Relaxed structures: RuWO5

Biaxial strain was applied to RuWO5 in the (100) plane. Positive strain is tensile. Indices refer to the conventional cell of the ordered crystal (Amm2). The atoms and the rest of the lattice relaxed, so that the only stress is the imposed one.

RuWO5 (Amm2), -1.5% biaxial strain in the (100) plane, relaxed in PBEsol:
{"group": "Amm2", "cell": {"a": 3.734, "b": 3.845, "c": 12.094}, "sites": [["O", "2a", 0, 0, 0.0039], ["O", "2a", 0, 0, 0.3178], ["O", "2a", 0, 0, 0.6758], ["O", "2b", 0.5, 0, 0.157], ["O", "2b", 0.5, 0, 0.8468], ["Ru", "2a", 0, 0, 0.8481], ["W", "2a", 0, 0, 0.1506]]}

RuWO5 (Amm2), -0.75% biaxial strain in the (100) plane, relaxed in PBEsol:
{"group": "Amm2", "cell": {"a": 3.731, "b": 3.875, "c": 12.186}, "sites": [["O", "2a", 0, 0, 0.0043], ["O", "2a", 0, 0, 0.3169], ["O", "2a", 0, 0, 0.6766], ["O", "2b", 0.5, 0, 0.1567], ["O", "2b", 0.5, 0, 0.8471], ["Ru", "2a", 0, 0, 0.8481], ["W", "2a", 0, 0, 0.1505]]}

RuWO5 (Amm2), +0.75% biaxial strain in the (100) plane, relaxed in PBEsol:
{"group": "Amm2", "cell": {"a": 3.724, "b": 3.933, "c": 12.37}, "sites": [["O", "2a", 0, 0, 0.0052], ["O", "2a", 0, 0, 0.315], ["O", "2a", 0, 0, 0.678], ["O", "2b", 0.5, 0, 0.1564], ["O", "2b", 0.5, 0, 0.8474], ["Ru", "2a", 0, 0, 0.8479], ["W", "2a", 0, 0, 0.1502]]}

RuWO5 (Amm2), +1.5% biaxial strain in the (100) plane, relaxed in PBEsol:
{"group": "Amm2", "cell": {"a": 3.721, "b": 3.963, "c": 12.462}, "sites": [["O", "2a", 0, 0, 0.0057], ["O", "2a", 0, 0, 0.314], ["O", "2a", 0, 0, 0.6787], ["O", "2b", 0.5, 0, 0.1562], ["O", "2b", 0.5, 0, 0.8475], ["Ru", "2a", 0, 0, 0.8477], ["W", "2a", 0, 0, 0.1501]]}

RuWO5 (Amm2), +1.5% biaxial strain in the (100) plane, other dimensions held, relaxed in PBEsol:
{"group": "Amm2", "cell": {"a": 3.727, "b": 3.963, "c": 12.462}, "sites": [["O", "2a", 0, 0, 0.0057], ["O", "2a", 0, 0, 0.314], ["O", "2a", 0, 0, 0.6788], ["O", "2b", 0.5, 0, 0.1561], ["O", "2b", 0.5, 0, 0.8475], ["Ru", "2a", 0, 0, 0.8478], ["W", "2a", 0, 0, 0.1501]]}
